Computed properties of La2RuPd (Amm2)

The starting structure is a calculated one from the Open Quantum Materials Database. Relaxed with PBEsol (VASP) in place of PBEsol (our DFT code), this cell has a mean distance from the Ru site to its first shell of neighbours of 2.45 Å in place of 2.41 Å, so its geometry is uncertain.

Method
We optimised the atoms and lattice with plane-wave r2SCAN in our DFT code, keeping the symmetry. For comparison we relaxed it with the hybrid HSE06 (our DFT code).

Computing times, on virtual CPUs of a shared Intel Xeon server
Method | k-points | One run
r2SCAN (our DFT code) | 8×10×10 | 3.7 min on 1 CPU
OFR2 (VASP) | 8×10×10 | not given
r2SCAN+D3(BJ) (our DFT code) | 8×10×10 | 1.9 min on 1 CPU
HSE06 (our DFT code) | 7×8×8 | 2.6 min on 4 CPUs
HISS (our DFT code) | 7×8×8 | 3.1 min on 4 CPUs
One run is the wall time to compute the 4-atom cell from scratch, at fixed geometry with those k-points, plus any analysis of its bands, orbitals and charges, which differs between methods.

The plasma energy is the unscreened one, from the bands' slopes on the Fermi surface, which was sampled on a fine grid of its own, and not on the k-mesh. It is not the plasmon's energy, which is shifted by transitions between bands. Among metals that have been measured, Drude fits to optical data mostly come within 10% of such values for simple and noble metals. They are up to about 40% lower for transition metals and their compounds, and lower still for strongly correlated ones. The mean over directions is a root mean square. The product ρλ of resistivity and mean free path follows from the Fermi surface alone, which was sampled on a fine grid of its own, and not on the k-mesh. It assumes one mean free path λ for all electrons, and gives neither ρ nor λ by itself. The smaller it is, the less resistivity a thin film's or wire's surfaces add. As a guide to real films it is rough: among metals that have been measured, fits to resistivity against thickness match it for some, and are larger for most, at times tenfold. The mean over directions is a harmonic one. HSE06 tends to make a metal's bands too wide and its moments too large, so a GGA is often nearer to measurement.

Structure
The crystal is orthorhombic (Amm2). Its primitive cell in extended XYZ format, in Å:
4
Lattice="4.5739 0 0 0 2.0761 5.1445 0 -2.0761 5.1445" pbc="T T T"
Ru 0 0 2.471
Pd 2.287 0 4.374
La 0 0 0.118
La 2.287 0 7.372

Stability
At 0 K, PBEsol in the program VASP finds no imaginary vibration at the zone centre.

Properties
Formation energy (eV/atom): r2SCAN gives −0.522, HSE06 gives −0.594
Volume per atom (Å³): r2SCAN gives 24.43, HSE06 gives 24.46
Drude plasma energy (mean over directions), in eV: r2SCAN gives 2.94
Resistivity times mean free path, ρλ (mean over directions), in 10⁻¹⁶ Ω m²: r2SCAN gives 25.7

It has no band gap in r2SCAN. It has none in HSE06 or HISS either.